Relaxed structures: Ti2WMn3

The amount of Fe in Ti2WMn3 was varied, by putting it in place of one Mn atom (8-fold site) in cells of 24 and 12 atoms. In each cell the atoms and the lattice relaxed.

Fe substituting for Mn (8-fold site) in Ti2WMn3 (P4/mmm), 8.33% Fe, spin-polarized, relaxed in PBEsol (our DFT code):
{"group": "I4/mmm", "cell": {"a": 5.889, "c": 17.68}, "sites": [["Fe", "2b", 0, 0, 0.5], ["Mn", "2a", 0, 0, 0], ["Mn", "4c", 0, 0.5, 0], ["Mn", "4e", 0, 0, 0.1682], ["Mn", "4e", 0, 0, 0.3323], ["Mn", "8g", 0, 0.5, 0.1679], ["Ti", "16m", 0.2498, 0.2498, 0.0816], ["W", "8f", 0.25, 0.25, 0.25]]}

Fe substituting for Mn (8-fold site) in Ti2WMn3 (P4/mmm), 8.33% Fe, spin-polarized, relaxed in r2SCAN (VASP) (doubtful):
{"group": "I4/mmm", "cell": {"a": 5.941, "c": 17.871}, "sites": [["Fe", "2b", 0, 0, 0.5], ["Mn", "2a", 0, 0, 0], ["Mn", "4c", 0, 0.5, 0], ["Mn", "4e", 0, 0, 0.1688], ["Mn", "4e", 0, 0, 0.3312], ["Mn", "8g", 0, 0.5, 0.1688], ["Ti", "16m", 0.2487, 0.2487, 0.4173], ["W", "8f", 0.25, 0.25, 0.25]]}

Fe substituting for Mn (8-fold site) in Ti2WMn3 (P4/mmm), 16.7% Fe, spin-polarized, relaxed in PBEsol (our DFT code):
{"group": "I4/mmm", "cell": {"a": 4.16, "c": 17.663}, "sites": [["Fe", "2b", 0, 0, 0.5], ["Mn", "2a", 0, 0, 0], ["Mn", "4e", 0, 0, 0.1679], ["Mn", "4e", 0, 0, 0.3326], ["Ti", "8g", 0, 0.5, 0.0816], ["W", "4d", 0, 0.5, 0.25]]}

Fe substituting for Mn (8-fold site) in Ti2WMn3 (P4/mmm), 16.7% Fe, spin-polarized, relaxed in r2SCAN (VASP):
{"group": "I4/mmm", "cell": {"a": 4.192, "c": 17.805}, "sites": [["Fe", "2b", 0, 0, 0.5], ["Mn", "2a", 0, 0, 0], ["Mn", "4e", 0, 0, 0.1689], ["Mn", "4e", 0, 0, 0.3318], ["Ti", "8g", 0, 0.5, 0.0816], ["W", "4d", 0, 0.5, 0.25]]}
